Computed properties of Cd2TiMnO6 (P4/mmm)

The starting structure is that of SrTiO3 (Pm-3m), with half of the Ti replaced by Mn and Sr replaced by Cd in one ordered arrangement.

Structure relaxed by PBE in the program VASP. Also run on that structure: local-orbital PBE+U (GPAW; U = 3.9 eV on Mn 3d). Relaxed separately: the machine-learned potential SevenNet-l3i5.

Computing times, on virtual CPUs of a shared server
Method | k-points | One run
PBE (VASP) | 9×9×5 | 2.2 min on 6 CPUs
r2SCAN (VASP) | 9×9×5 | 5.3 min on 6 CPUs
SevenNet-l3i5 | n/a | 1.3 s on 1 CPU
One run is the wall time to compute the 10-atom cell from scratch, at fixed geometry with those k-points, plus any analysis of its bands, orbitals and charges, which differs between methods.

A machine-learned potential finds that this structure, once disturbed, distorts and gains at least 158 meV per atom. The density of states is a broadened average over interpolated bands, and can be 20% or more from the value at the Fermi level itself. The orbitals' densities at the program's own Fermi level add up to more than the PBE density of states. Two such values in three are over 10% too low, and some by half. PBE often misses the gap of magnetic compounds like this one. The formation energy's elemental references include antiferromagnetic fcc Mn. The spins were started parallel, and another order may lie lower.

Tetragonal, P4/mmm (No. 123), with a = 3.842 Å, c = 7.613 Å
O 2f (0, 1/2, 0), 2h (1/2, 1/2, 0.243), 2e (0, 1/2, 1/2)
Ti 1d (1/2, 1/2, 1/2)
Mn 1c (1/2, 1/2, 0)
Cd 2g (0, 0, 0.241)

Method | Formation energy (eV/atom) | Spin moment per atom (μB) | Volume per atom (Å³) | Density of states at E_F (states/eV per atom)
PBE | −1.665 | 0.30 | 11.24 | 0.08
PBE+U | n/a | 0.32 | n/a | 0.20
SevenNet-l3i5 | n/a | n/a | 11.39 | n/a

It has no band gap in PBE, and the states at the Fermi level are mainly O p and Mn d.

At 0 K, SevenNet-l3i5 finds it unstable, with imaginary vibration at the zone centre (down to 161i cm⁻¹).